Hexagonal Zr3PtPdNiCd3 from first principles

Zr3PtPdNiCd3 was built from Zr3PtPdNiAl3 (P-6) by rearranging the Pd and Pt atoms into a pattern of space group P-62m, then replacing Al by Cd.

r2SCAN: meta-GGA DFT (VASP), gave the structure
PBEsol: plane-wave DFT (VASP), relaxed for itself
MACE-MPA-0: machine-learned potential, relaxed for itself

Computing times, on virtual CPUs of a shared AMD EPYC server
Method | k-points | One run
r2SCAN (VASP) | 5×5×5 | not given
r2SCAN (GPAW) | 5×5×5 | 40 min on 8 CPUs
PBEsol (VASP) | 5×5×5 | not given
LAK (VASP) | 5×5×5 | not given
TM (VASP) | 5×5×5 | not given
MACE-MPA-0 | n/a | under 1 s on 1 CPU
One run is the wall time to compute the 18-atom cell from scratch, at fixed geometry with those k-points, plus any analysis of its bands, orbitals and charges, which differs between methods.

The properties listed below are for a state with no moment on Ni. The density of states is a broadened average over interpolated bands, and can be 20% or more from the value at the Fermi level itself.

The crystal is hexagonal (P-62m). Its primitive cell in extended XYZ format, in Å:
18
Lattice="0 0 6.9236 7.4645 0 0 3.7323 6.4644 0" pbc="T T T"
Cd 4.713 4.783 1.731
Cd 4.688 4.827 5.193
Cd 5.525 0.004 1.731
Cd 5.576 0.004 5.193
Cd 0.98 1.69 1.731
Cd 0.955 1.646 5.193
Ni 0.007 0.004 0.035
Ni 0.007 0.004 3.427
Zr 2.994 0.004 6.903
Zr 2.994 0.004 3.483
Zr 2.246 3.882 6.903
Zr 2.246 3.882 3.483
Zr 5.979 2.59 6.903
Zr 5.979 2.59 3.483
Pd 7.472 4.314 1.731
Pd 3.74 2.159 1.731
Pt 7.472 4.314 5.193
Pt 3.74 2.159 5.193

Property | r2SCAN | PBEsol | MACE-MPA-0
Formation energy (eV/atom) | −0.496 | −0.481 | −0.459
Volume per atom (Å³) | 18.56 | 18.06 | 19.02
Bulk modulus (GPa) | n/a | n/a | 116
Density of states within 0.4 eV of E_F (states/eV per atom) | 0.70 | 0.76 | n/a

It has no band gap in r2SCAN.

At 0 K, MACE-MPA-0 finds it unstable, with imaginary vibration at the zone centre (down to 50i cm⁻¹).